Relaxed structures: GeSiP2

Sheets with different numbers of layers were taken from layered GeSiP2, stacked as in the bulk. Each sheet stands free in vacuum, and its atoms and in-plane lattice relaxed.

A sheet of GeSiP2 (Cm), 1 layer, relaxed in PBE+D3(BJ):
12
Lattice="3.5906 0 0 -1.7953 10.3383 0 0 0 17.818" pbc="T T F"
P 1.795 2.4 6.486
P 0 5.555 7.011
P 1.795 9.592 7.198
Si 0 3.363 7.52
Si 1.795 0.547 7.771
Ge 1.795 6.008 8.468
Si 1.795 8.312 9.095
Ge 0 3.428 9.927
Ge 1.795 0.576 10.167
P 1.795 4.819 10.52
P 0 8.586 10.493
P 0 1.537 11.32

A sheet of GeSiP2 (Cm), 2 layers, relaxed in PBE+D3(BJ):
24
Lattice="3.6185 0 0 -1.8092 10.4151 0 0 0 24.0049" pbc="T T F"
P 1.809 2.495 6.586
P 0 5.663 7.109
P 1.809 9.748 7.273
Si 0 3.461 7.605
Si 1.809 0.618 7.844
Ge 1.809 6.134 8.555
Si 1.809 8.454 9.164
Ge 0 3.499 10.003
Ge 1.809 0.662 10.234
P 0 8.751 10.547
P 1.809 4.883 10.584
P 0 1.603 11.39
P 0 6.326 12.598
P 1.809 9.47 13.143
P 1.809 3.204 13.334
Si 1.809 7.268 13.635
Si 0 4.486 13.893
Ge 0 9.961 14.575
Si 1.809 1.864 15.195
Ge 1.809 7.371 16.036
Ge 0 4.487 16.279
P 0 2.148 16.582
P 0 8.761 16.627
P 1.809 5.462 17.41

A sheet of GeSiP2 (Cm), 3 layers, relaxed in PBE+D3(BJ):
36
Lattice="3.6327 0 0 -1.8164 10.4442 0 0 0 30.1919" pbc="T T F"
P 1.816 2.576 6.73
P 0 5.75 7.258
P 1.816 9.853 7.423
Si 0 3.543 7.744
Si 1.816 0.693 7.984
Ge 1.816 6.224 8.699
Si 1.816 8.552 9.312
Ge 0 3.579 10.139
Ge 1.816 0.741 10.373
P 1.816 4.957 10.721
P 0 8.859 10.69
P 0 1.679 11.523
P 0 6.413 12.686
P 1.816 9.567 13.229
P 1.816 3.287 13.416
Si 1.816 7.357 13.711
Si 0 4.564 13.973
Ge 0 10.071 14.655
Si 1.816 1.946 15.278
Ge 1.816 7.436 16.106
Ge 0 4.584 16.356
P 0 2.251 16.656
P 0 8.821 16.687
P 1.816 5.536 17.493
P 1.816 10.265 18.644
P 1.816 2.965 19.188
P 0 7.149 19.385
Si 1.816 0.758 19.677
Si 1.816 8.423 19.94
Ge 0 3.465 20.615
Si 0 5.792 21.236
Ge 1.816 0.865 22.076
Ge 1.816 8.421 22.325
P 1.816 6.077 22.62
P 0 2.254 22.664
P 0 9.396 23.45
